Relaxed structures: Ca2Pd6Sn

Films of Ca2Pd6Sn with (0001) faces were cut to different thicknesses. Each has the bulk's composition, and bare surfaces. Indices refer to the conventional cell of the ordered crystal (P-3m1). The in-plane lattice was held at the bulk's, and all atoms relaxed.

Ca2Pd6Sn (P-3m1), relaxed in PBEsol:
{"group": "P-3m1", "cell": {"a": 5.673, "c": 5.975}, "sites": [["Ca", "2d", "1/3", "2/3", 0.1703], ["Pd", "6i", 0.1746, 0.3491, 0.6776], ["Sn", "1a", 0, 0, 0]]}

Ca2Pd6Sn (P-3m1), relaxed in r2SCAN+D3(BJ)+SOC:
{"group": "P-3m1", "cell": {"a": 5.685, "c": 5.971}, "sites": [["Ca", "2d", "1/3", "2/3", 0.1673], ["Pd", "6i", 0.1747, 0.3495, 0.6787], ["Sn", "1a", 0, 0, 0]]}

The (0001) surface of Ca2Pd6Sn (P-3m1), 6.0 Å film, relaxed in r2SCAN:
9
Lattice="5.7227 0 0 -2.8613 4.956 0 0 0 16.8531" pbc="T T F"
Pd 0 1.72 6.517
Pd -1.372 4.096 6.517
Pd 1.372 4.096 6.517
Ca 2.861 1.652 7.558
Sn 0 0 8.427
Ca 0 3.304 9.295
Pd 1.489 0.86 10.336
Pd 4.233 0.86 10.336
Pd 2.861 3.236 10.336

The (0001) surface of Ca2Pd6Sn (P-3m1), 6.0 Å film, relaxed in PBEsol:
9
Lattice="5.6732 0 0 -2.8366 4.9131 0 0 0 16.8531" pbc="T T F"
Pd 0 1.705 6.521
Pd -1.36 4.061 6.521
Pd 1.36 4.061 6.521
Ca 2.837 1.638 7.567
Sn 0 0 8.427
Ca 0 3.275 9.286
Pd 1.476 0.852 10.332
Pd 4.197 0.852 10.332
Pd 2.837 3.209 10.332

The (0001) surface of Ca2Pd6Sn (P-3m1), 6.0 Å film, relaxed in r2SCAN+D3(BJ)+SOC:
9
Lattice="5.6858 0 0 -2.8429 4.9241 0 0 0 16.8531" pbc="T T F"
Pd 0 1.704 6.508
Pd -1.367 4.072 6.508
Pd 1.367 4.072 6.508
Ca 2.843 1.641 7.561
Sn 0 0 8.427
Ca 0 3.283 9.292
Pd 1.476 0.852 10.345
Pd 4.21 0.852 10.345
Pd 2.843 3.22 10.345

The (0001) surface of Ca2Pd6Sn (P-3m1), 11.9 Å film, relaxed in r2SCAN:
18
Lattice="5.7227 0 0 -2.8613 4.956 0 0 0 22.8277" pbc="T T F"
Pd 0 1.718 6.493
Pd -1.374 4.097 6.493
Pd 1.374 4.097 6.493
Ca 2.861 1.652 7.486
Sn 0 0 8.403
Ca 0 3.304 9.358
Pd 1.5 0.866 10.335
Pd 4.223 0.866 10.335
Pd 2.861 3.224 10.335
Pd 0 1.732 12.493
Pd -1.361 4.09 12.493
Pd 1.361 4.09 12.493
Ca 2.861 1.652 13.47
Sn 0 0 14.424
Ca 0 3.304 15.342
Pd 1.488 0.859 16.334
Pd 4.235 0.859 16.334
Pd 2.861 3.238 16.334

The (0001) surface of Ca2Pd6Sn (P-3m1), 11.9 Å film, relaxed in PBEsol:
18
Lattice="5.6732 0 0 -2.8366 4.9131 0 0 0 22.8277" pbc="T T F"
Pd 0 1.703 6.518
Pd -1.361 4.061 6.518
Pd 1.361 4.061 6.518
Ca 2.837 1.638 7.513
Sn 0 0 8.427
Ca 0 3.275 9.377
Pd 1.488 0.859 10.353
Pd 4.185 0.859 10.353
Pd 2.837 3.194 10.353
Pd 0 1.719 12.475
Pd -1.348 4.054 12.475
Pd 1.348 4.054 12.475
Ca 2.837 1.638 13.451
Sn 0 0 14.401
Ca 0 3.275 15.315
Pd 1.475 0.852 16.31
Pd 4.198 0.852 16.31
Pd 2.837 3.21 16.31

The (0001) surface of Ca2Pd6Sn (P-3m1), 11.9 Å film, relaxed in r2SCAN+D3(BJ)+SOC:
18
Lattice="5.6858 0 0 -2.8429 4.9241 0 0 0 22.8277" pbc="T T F"
Pd 0 1.704 6.497
Pd -1.368 4.072 6.497
Pd 1.368 4.072 6.497
Ca 2.843 1.641 7.509
Sn 0 0 8.412
Ca 0 3.283 9.365
Pd 1.49 0.86 10.342
Pd 4.196 0.86 10.342
Pd 2.843 3.204 10.342
Pd 0 1.72 12.486
Pd -1.353 4.064 12.486
Pd 1.353 4.064 12.486
Ca 2.843 1.641 13.463
Sn 0 0 14.416
Ca 0 3.283 15.319
Pd 1.475 0.852 16.331
Pd 4.21 0.852 16.331
Pd 2.843 3.22 16.331

The (0001) surface of Ca2Pd6Sn (P-3m1), 17.9 Å film, relaxed in r2SCAN:
27
Lattice="5.7227 0 0 -2.8613 4.956 0 0 0 28.8024" pbc="T T F"
Pd 0 1.716 6.466
Pd -1.375 4.098 6.466
Pd 1.375 4.098 6.466
Ca 2.861 1.652 7.465
Sn 0 0 8.384
Ca 0 3.304 9.342
Pd 1.501 0.866 10.313
Pd 4.222 0.866 10.313
Pd 2.861 3.223 10.313
Pd 0 1.729 12.467
Pd -1.364 4.091 12.467
Pd 1.364 4.091 12.467
Ca 2.861 1.652 13.402
Sn 0 0 14.401
Ca 0 3.304 15.401
Pd 1.497 0.865 16.335
Pd 4.225 0.865 16.335
Pd 2.861 3.227 16.335
Pd 0 1.733 18.49
Pd -1.361 4.089 18.49
Pd 1.361 4.089 18.49
Ca 2.861 1.652 19.46
Sn 0 0 20.419
Ca 0 3.304 21.337
Pd 1.486 0.858 22.336
Pd 4.236 0.858 22.336
Pd 2.861 3.24 22.336

The (0001) surface of Ca2Pd6Sn (P-3m1), 17.9 Å film, relaxed in PBEsol:
27
Lattice="5.6732 0 0 -2.8366 4.9131 0 0 0 28.8024" pbc="T T F"
Pd 0 1.702 6.51
Pd -1.363 4.062 6.51
Pd 1.363 4.062 6.51
Ca 2.837 1.638 7.511
Sn 0 0 8.425
Ca 0 3.275 9.381
Pd 1.49 0.86 10.348
Pd 4.183 0.86 10.348
Pd 2.837 3.193 10.348
Pd 0 1.714 12.469
Pd -1.352 4.056 12.469
Pd 1.352 4.056 12.469
Ca 2.837 1.638 13.401
Sn 0 0 14.401
Ca 0 3.275 15.402
Pd 1.484 0.857 16.333
Pd 4.189 0.857 16.333
Pd 2.837 3.199 16.333
Pd 0 1.72 18.454
Pd -1.347 4.053 18.454
Pd 1.347 4.053 18.454
Ca 2.837 1.638 19.422
Sn 0 0 20.377
Ca 0 3.275 21.292
Pd 1.474 0.851 22.292
Pd 4.199 0.851 22.292
Pd 2.837 3.211 22.292

The (0001) surface of Ca2Pd6Sn (P-3m1), 17.9 Å film, relaxed in r2SCAN+D3(BJ)+SOC:
27
Lattice="5.6858 0 0 -2.8429 4.9241 0 0 0 28.8024" pbc="T T F"
Pd 0 1.702 6.488
Pd -1.369 4.073 6.488
Pd 1.369 4.073 6.488
Ca 2.843 1.641 7.508
Sn 0 0 8.41
Ca 0 3.283 9.366
Pd 1.491 0.861 10.337
Pd 4.195 0.861 10.337
Pd 2.843 3.203 10.337
Pd 0 1.72 12.477
Pd -1.354 4.064 12.477
Pd 1.354 4.064 12.477
Ca 2.843 1.641 13.417
Sn 0 0 14.401
Ca 0 3.283 15.385
Pd 1.489 0.86 16.326
Pd 4.197 0.86 16.326
Pd 2.843 3.204 16.326
Pd 0 1.721 18.465
Pd -1.352 4.063 18.465
Pd 1.352 4.063 18.465
Ca 2.843 1.641 19.436
Sn 0 0 20.393
Ca 0 3.283 21.294
Pd 1.474 0.851 22.314
Pd 4.212 0.851 22.314
Pd 2.843 3.222 22.314
